Relaxed structures: RuNi2Cu2Al5

The outermost plane of Al on both faces of a (110) film of RuNi2Cu2Al5 was replaced by Ti, In or Pt. The film has 40 atoms in its cell. They relaxed, at the in-plane lattice that an earlier step gave it.

A (110) film of RuNi2Cu2Al5, about 8 Å thick (on the ordered crystal's own axes), relaxed in PBEsol:
40
Lattice="14.3537 0 0 0 4.1758 0 0 0 19.2644" pbc="T T F"
Ru 0 0 6.421
Al 1.446 2.088 6.419
Al 12.907 2.088 6.419
Cu 2.932 0 6.468
Cu 11.422 0 6.468
Al 4.401 2.088 6.496
Al 7.177 2.088 6.546
Al 9.952 2.088 6.496
Ni 5.767 0 6.676
Ni 8.587 0 6.676
Al 1.385 0 8.502
Al 12.969 0 8.502
Al 4.358 0 8.573
Al 7.177 0 8.607
Al 9.995 0 8.573
Ru 0 2.088 8.591
Cu 2.874 2.088 8.661
Ni 5.743 2.088 8.651
Ni 8.61 2.088 8.651
Cu 11.48 2.088 8.661
Cu 2.874 0 10.603
Ni 5.743 0 10.613
Ni 8.61 0 10.613
Cu 11.48 0 10.603
Ru 0 0 10.674
Al 4.358 2.088 10.692
Al 7.177 2.088 10.657
Al 9.995 2.088 10.692
Al 1.385 2.088 10.763
Al 12.969 2.088 10.763
Ni 5.767 2.088 12.589
Ni 8.587 2.088 12.589
Al 7.177 0 12.718
Al 1.446 0 12.845
Al 4.401 0 12.768
Al 9.952 0 12.768
Al 12.907 0 12.845
Ru 0 2.088 12.843
Cu 2.932 2.088 12.797
Cu 11.422 2.088 12.797

A (110) film of RuNi2Cu2Al5, about 8 Å thick (on the ordered crystal's own axes), relaxed in r2SCAN:
40
Lattice="14.3537 0 0 0 4.1758 0 0 0 19.2644" pbc="T T F"
Ru 0 0 6.403
Al 1.454 2.088 6.429
Al 12.899 2.088 6.429
Cu 2.94 0 6.46
Cu 11.414 0 6.46
Al 4.406 2.088 6.5
Al 7.177 2.088 6.546
Al 9.947 2.088 6.5
Ni 5.768 0 6.672
Ni 8.586 0 6.672
Al 1.382 0 8.492
Al 12.972 0 8.492
Al 4.362 0 8.569
Al 7.177 0 8.603
Al 9.991 0 8.569
Ru 0 2.088 8.586
Cu 2.877 2.088 8.667
Ni 5.746 2.088 8.653
Ni 8.608 2.088 8.653
Cu 11.477 2.088 8.667
Cu 2.877 0 10.597
Ni 5.746 0 10.611
Ni 8.608 0 10.611
Cu 11.477 0 10.597
Ru 0 0 10.678
Al 4.362 2.088 10.696
Al 7.177 2.088 10.662
Al 9.991 2.088 10.696
Al 1.382 2.088 10.772
Al 12.972 2.088 10.772
Ni 5.768 2.088 12.593
Ni 8.586 2.088 12.593
Al 7.177 0 12.718
Al 1.454 0 12.835
Al 4.406 0 12.764
Al 9.947 0 12.764
Al 12.899 0 12.835
Cu 2.94 2.088 12.804
Cu 11.414 2.088 12.804
Ru 0 2.088 12.861

A (110) film of RuNi2Cu2Al5, about 8 Å thick (on the ordered crystal's own axes), with Ti for the outermost Al, relaxed in PBEsol:
40
Lattice="14.3537 0 0 0 4.1758 0 0 0 19.426" pbc="T T F"
Ti 1.379 2.088 6.412
Ti 4.429 2.088 6.43
Ti 9.925 2.088 6.43
Ti 12.974 2.088 6.412
Ti 7.177 2.088 6.467
Ru 0 0 6.598
Cu 2.961 0 6.695
Cu 11.393 0 6.695
Ni 5.755 0 6.777
Ni 8.599 0 6.777
Ni 5.769 2.088 8.543
Ni 8.585 2.088 8.543
Ru 0 2.088 8.616
Cu 2.932 2.088 8.589
Cu 11.421 2.088 8.589
Al 1.459 0 8.677
Al 4.393 0 8.727
Al 7.177 0 8.744
Al 9.961 0 8.727
Al 12.895 0 8.677
Al 1.459 2.088 10.749
Al 4.393 2.088 10.699
Al 7.177 2.088 10.682
Al 9.961 2.088 10.699
Al 12.895 2.088 10.749
Ru 0 0 10.81
Cu 2.932 0 10.837
Cu 11.421 0 10.837
Ni 5.769 0 10.883
Ni 8.585 0 10.883
Ni 5.755 2.088 12.649
Ni 8.599 2.088 12.649
Cu 2.961 2.088 12.731
Cu 11.393 2.088 12.731
Ru 0 2.088 12.828
Ti 1.379 0 13.014
Ti 4.429 0 12.996
Ti 7.177 0 12.959
Ti 9.925 0 12.996
Ti 12.974 0 13.014

A (110) film of RuNi2Cu2Al5, about 8 Å thick (on the ordered crystal's own axes), with Ti for the outermost Al, relaxed in r2SCAN:
40
Lattice="14.3537 0 0 0 4.1758 0 0 0 19.426" pbc="T T F"
Ti 1.377 2.088 6.365
Ti 4.416 2.088 6.42
Ti 9.938 2.088 6.42
Ti 12.976 2.088 6.365
Ti 7.177 2.088 6.456
Ru 0 0 6.579
Cu 2.956 0 6.697
Cu 11.397 0 6.697
Ni 5.755 0 6.773
Ni 8.599 0 6.773
Ni 5.767 2.088 8.535
Ni 8.587 2.088 8.535
Ru 0 2.088 8.602
Cu 2.922 2.088 8.582
Cu 11.432 2.088 8.582
Al 1.443 0 8.679
Al 4.391 0 8.732
Al 7.177 0 8.746
Al 9.963 0 8.732
Al 12.911 0 8.679
Al 1.443 2.088 10.747
Al 4.391 2.088 10.694
Al 7.177 2.088 10.68
Al 9.963 2.088 10.694
Al 12.911 2.088 10.747
Ru 0 0 10.824
Cu 2.922 0 10.844
Cu 11.432 0 10.844
Ni 5.767 0 10.891
Ni 8.587 0 10.891
Cu 2.956 2.088 12.729
Ni 5.755 2.088 12.653
Ni 8.599 2.088 12.653
Cu 11.397 2.088 12.729
Ru 0 2.088 12.847
Ti 4.416 0 13.006
Ti 7.177 0 12.97
Ti 9.938 0 13.006
Ti 1.377 0 13.061
Ti 12.976 0 13.061

A (110) film of RuNi2Cu2Al5, about 8 Å thick (on the ordered crystal's own axes), with In for the outermost Al, relaxed in PBEsol:
40
Lattice="14.3537 0 0 0 4.1758 0 0 0 19.426" pbc="T T F"
In 1.477 2.088 5.918
In 12.876 2.088 5.918
In 4.365 2.088 6.069
In 9.989 2.088 6.069
In 7.177 2.088 6.364
Ru 0 0 6.593
Cu 2.879 0 6.7
Cu 11.475 0 6.7
Ni 5.708 0 6.82
Ni 8.646 0 6.82
Cu 2.862 2.088 8.532
Cu 11.492 2.088 8.532
Ru 0 2.088 8.601
Al 1.38 0 8.715
Al 4.32 0 8.741
Al 7.177 0 8.737
Al 10.034 0 8.741
Al 12.973 0 8.715
Ni 5.702 2.088 8.712
Ni 8.651 2.088 8.712
Ni 5.702 0 10.714
Ni 8.651 0 10.714
Al 1.38 2.088 10.711
Al 4.32 2.088 10.685
Al 7.177 2.088 10.689
Al 10.034 2.088 10.685
Al 12.973 2.088 10.711
Ru 0 0 10.825
Cu 2.862 0 10.894
Cu 11.492 0 10.894
Ni 5.708 2.088 12.606
Ni 8.646 2.088 12.606
Cu 2.879 2.088 12.726
Cu 11.475 2.088 12.726
Ru 0 2.088 12.833
In 7.177 0 13.062
In 4.365 0 13.357
In 9.989 0 13.357
In 1.477 0 13.508
In 12.876 0 13.508

A (110) film of RuNi2Cu2Al5, about 8 Å thick (on the ordered crystal's own axes), with In for the outermost Al, relaxed in r2SCAN:
40
Lattice="14.3537 0 0 0 4.1758 0 0 0 19.426" pbc="T T F"
In 1.483 2.088 5.892
In 12.871 2.088 5.892
In 4.369 2.088 6.039
In 9.985 2.088 6.039
In 7.177 2.088 6.352
Ru 0 0 6.561
Cu 2.887 0 6.696
Cu 11.467 0 6.696
Ni 5.703 0 6.818
Ni 8.651 0 6.818
Cu 2.863 2.088 8.542
Cu 11.491 2.088 8.542
Ru 0 2.088 8.601
Al 1.37 0 8.706
Al 4.322 0 8.742
Al 7.177 0 8.736
Al 10.032 0 8.742
Al 12.984 0 8.706
Ni 5.703 2.088 8.713
Ni 8.651 2.088 8.713
Ni 5.703 0 10.713
Ni 8.651 0 10.713
Al 1.37 2.088 10.72
Al 4.322 2.088 10.684
Al 7.177 2.088 10.69
Al 10.032 2.088 10.684
Al 12.984 2.088 10.72
Ru 0 0 10.824
Cu 2.863 0 10.884
Cu 11.491 0 10.884
Ni 5.703 2.088 12.608
Ni 8.651 2.088 12.608
Cu 2.887 2.088 12.73
Cu 11.467 2.088 12.73
Ru 0 2.088 12.865
In 7.177 0 13.074
In 4.369 0 13.387
In 9.985 0 13.387
In 1.483 0 13.534
In 12.871 0 13.534

A (110) film of RuNi2Cu2Al5, about 8 Å thick (on the ordered crystal's own axes), with Pt for the outermost Al, relaxed in PBEsol:
40
Lattice="14.3537 0 0 0 4.1758 0 0 0 19.426" pbc="T T F"
Cu 3.021 0 6.269
Cu 11.333 0 6.269
Ni 5.849 0 6.41
Ni 8.504 0 6.41
Ru 0 0 6.607
Pt 1.667 2.088 6.736
Pt 4.429 2.088 6.727
Pt 7.177 2.088 6.73
Pt 9.924 2.088 6.727
Pt 12.687 2.088 6.736
Al 4.479 0 8.359
Al 7.177 0 8.428
Al 9.875 0 8.359
Al 1.508 0 8.507
Al 12.846 0 8.507
Ru 0 2.088 8.795
Cu 3.052 2.088 8.98
Ni 5.805 2.088 9.004
Ni 8.549 2.088 9.004
Cu 11.301 2.088 8.98
Cu 3.052 0 10.446
Ni 5.805 0 10.422
Ni 8.549 0 10.422
Cu 11.301 0 10.446
Ru 0 0 10.631
Al 1.508 2.088 10.919
Al 12.846 2.088 10.919
Al 7.177 2.088 10.998
Al 4.479 2.088 11.066
Al 9.875 2.088 11.066
Pt 1.667 0 12.69
Pt 4.429 0 12.699
Pt 7.177 0 12.696
Pt 9.924 0 12.699
Pt 12.687 0 12.69
Ru 0 2.088 12.819
Ni 5.849 2.088 13.016
Ni 8.504 2.088 13.016
Cu 3.021 2.088 13.157
Cu 11.333 2.088 13.157

A (110) film of RuNi2Cu2Al5, about 8 Å thick (on the ordered crystal's own axes), with Pt for the outermost Al, relaxed in r2SCAN:
40
Lattice="14.3537 0 0 0 4.1758 0 0 0 19.426" pbc="T T F"
Cu 3.025 0 6.256
Cu 11.328 0 6.256
Ni 5.844 0 6.412
Ni 8.51 0 6.412
Ru 0 0 6.589
Pt 1.669 2.088 6.705
Pt 4.426 2.088 6.715
Pt 7.177 2.088 6.719
Pt 9.928 2.088 6.715
Pt 12.685 2.088 6.705
Al 4.477 0 8.361
Al 7.177 0 8.427
Al 9.877 0 8.361
Al 1.486 0 8.511
Al 12.868 0 8.511
Ru 0 2.088 8.772
Cu 3.04 2.088 8.975
Ni 5.802 2.088 9.003
Ni 8.551 2.088 9.003
Cu 11.314 2.088 8.975
Ni 5.802 0 10.423
Ni 8.551 0 10.423
Cu 3.04 0 10.451
Cu 11.314 0 10.451
Ru 0 0 10.654
Al 1.486 2.088 10.915
Al 12.868 2.088 10.915
Al 7.177 2.088 10.999
Al 4.477 2.088 11.065
Al 9.877 2.088 11.065
Pt 1.669 0 12.721
Pt 4.426 0 12.711
Pt 7.177 0 12.707
Pt 9.928 0 12.711
Pt 12.685 0 12.721
Ru 0 2.088 12.837
Ni 5.844 2.088 13.014
Ni 8.51 2.088 13.014
Cu 3.025 2.088 13.17
Cu 11.328 2.088 13.17
